Relaxed structures: SrNiCuZn

In SrNiCuZn, every Ni atom was replaced by Co or Pd. Each began in the structure of SrNiCuZn, and the atoms and the lattice relaxed within its symmetry.

SrNiCuZn (R3m), relaxed in PBEsol:
{"group": "R3m", "cell": {"a": 4.165, "c": 15.474}, "sites": [["Cu", "3a", 0, 0, 0.1889], ["Ni", "3a", 0, 0, 0.8129], ["Sr", "3a", 0, 0, 0.0005], ["Zn", "3a", 0, 0, 0.4951]]}

SrNiCuZn (R3m), relaxed in HSE12s:
{"group": "R3m", "cell": {"a": 4.269, "c": 15.572}, "sites": [["Cu", "3a", 0, 0, 0.1901], ["Ni", "3a", 0, 0, 0.813], ["Sr", "3a", 0, 0, 0.0006], ["Zn", "3a", 0, 0, 0.4937]]}

SrNiCuZn (R3m), relaxed in HSE06:
{"group": "R3m", "cell": {"a": 4.258, "c": 15.578}, "sites": [["Cu", "3a", 0, 0, 0.811], ["Ni", "3a", 0, 0, 0.1863], ["Sr", "3a", 0, 0, 0.9995], ["Zn", "3a", 0, 0, 0.5058]]}

SrCoCuZn (R3m), spin-polarized, relaxed in PBEsol:
{"group": "R3m", "cell": {"a": 4.154, "c": 15.478}, "sites": [["Co", "3a", 0, 0, 0.185], ["Cu", "3a", 0, 0, 0.8131], ["Sr", "3a", 0, 0, 0.0002], ["Zn", "3a", 0, 0, 0.5043]]}

SrCoCuZn (R3m), spin-polarized, relaxed in HSE12s:
{"group": "R3m", "cell": {"a": 4.407, "c": 16.137}, "sites": [["Co", "3a", 0, 0, 0.8078], ["Cu", "3a", 0, 0, 0.1873], ["Sr", "3a", 0, 0, 0.9992], ["Zn", "3a", 0, 0, 0.5031]]}

SrCoCuZn (R3m), spin-polarized, relaxed in HSE06:
{"group": "R3m", "cell": {"a": 4.357, "c": 16.123}, "sites": [["Co", "3a", 0, 0, 0.1914], ["Cu", "3a", 0, 0, 0.8125], ["Sr", "3a", 0, 0, 0.0004], ["Zn", "3a", 0, 0, 0.4983]]}

SrPdCuZn (R3m), relaxed in PBEsol:
{"group": "R3m", "cell": {"a": 4.304, "c": 15.593}, "sites": [["Cu", "3a", 0, 0, 0.8085], ["Pd", "3a", 0, 0, 0.1944], ["Sr", "3a", 0, 0, 0.9995], ["Zn", "3a", 0, 0, 0.5003]]}

SrPdCuZn (R3m), relaxed in HSE12s:
{"group": "R3m", "cell": {"a": 4.413, "c": 15.753}, "sites": [["Cu", "3a", 0, 0, 0.1927], ["Pd", "3a", 0, 0, 0.8068], ["Sr", "3a", 0, 0, 0.0013], ["Zn", "3a", 0, 0, 0.4966]]}

SrPdCuZn (R3m), relaxed in HSE06:
{"group": "R3m", "cell": {"a": 4.403, "c": 15.731}, "sites": [["Cu", "3a", 0, 0, 0.1917], ["Pd", "3a", 0, 0, 0.8074], ["Sr", "3a", 0, 0, 0.0013], ["Zn", "3a", 0, 0, 0.497]]}

SrPdCuZn (R3m), held on the lattice of SrNiCuZn, relaxed in r2SCAN:
{"group": "R3m", "cell": {"a": 4.187, "c": 15.7}, "sites": [["Cu", "3a", 0, 0, 0.1941], ["Pd", "3a", 0, 0, 0.8003], ["Sr", "3a", 0, 0, 0.9994], ["Zn", "3a", 0, 0, 0.5036]]}

SrPdCuZn (R3m), held on the lattice of SrNiCuZn, relaxed in PBEsol:
{"group": "R3m", "cell": {"a": 4.165, "c": 15.474}, "sites": [["Cu", "3a", 0, 0, 0.1947], ["Pd", "3a", 0, 0, 0.7993], ["Sr", "3a", 0, 0, 0.9994], ["Zn", "3a", 0, 0, 0.5041]]}

SrPdCuZn (R3m), held on the lattice of SrNiCuZn, relaxed in HSE12s:
{"group": "R3m", "cell": {"a": 4.269, "c": 15.572}, "sites": [["Cu", "3a", 0, 0, 0.1959], ["Pd", "3a", 0, 0, 0.8013], ["Sr", "3a", 0, 0, 0.0007], ["Zn", "3a", 0, 0, 0.4995]]}

SrPdCuZn (R3m), held on the lattice of SrNiCuZn, relaxed in HSE06:
{"group": "R3m", "cell": {"a": 4.258, "c": 15.58}, "sites": [["Cu", "3a", 0, 0, 0.1951], ["Pd", "3a", 0, 0, 0.8015], ["Sr", "3a", 0, 0, 0.0005], ["Zn", "3a", 0, 0, 0.5003]]}
